Relaxed structures: In5N3As2

In In5N3As2, every In atom was replaced by Al or Ga. Each began in the structure of In5N3As2, and the atoms and the lattice relaxed within its symmetry.

Al5N3As2 (I4/mmm), unstable to distortion according to a learned potential, relaxed in PBEsol (VASP):
{"group": "I4/mmm", "cell": {"a": 3.181, "c": 25.695}, "sites": [["Al", "2a", 0, 0, 0], ["Al", "4e", 0, 0, 0.2143], ["Al", "4e", 0, 0, 0.4256], ["As", "4e", 0, 0, 0.1076], ["N", "2b", 0, 0, 0.5], ["N", "4e", 0, 0, 0.289]]}

Ga5N3As2 (I4/mmm), unstable to distortion according to a learned potential, relaxed in r2SCAN (VASP):
{"group": "I4/mmm", "cell": {"a": 3.241, "c": 26.777}, "sites": [["As", "4e", 0, 0, 0.1111], ["Ga", "2a", 0, 0, 0], ["Ga", "4e", 0, 0, 0.2139], ["Ga", "4e", 0, 0, 0.4242], ["N", "2b", 0, 0, 0.5], ["N", "4e", 0, 0, 0.2876]]}

Ga5N3As2 (I4/mmm), unstable to distortion according to a learned potential, relaxed in PBEsol (VASP):
{"group": "I4/mmm", "cell": {"a": 3.215, "c": 26.984}, "sites": [["As", "4e", 0, 0, 0.1131], ["Ga", "2a", 0, 0, 0], ["Ga", "4e", 0, 0, 0.2142], ["Ga", "4e", 0, 0, 0.4251], ["N", "2b", 0, 0, 0.5], ["N", "4e", 0, 0, 0.2876]]}
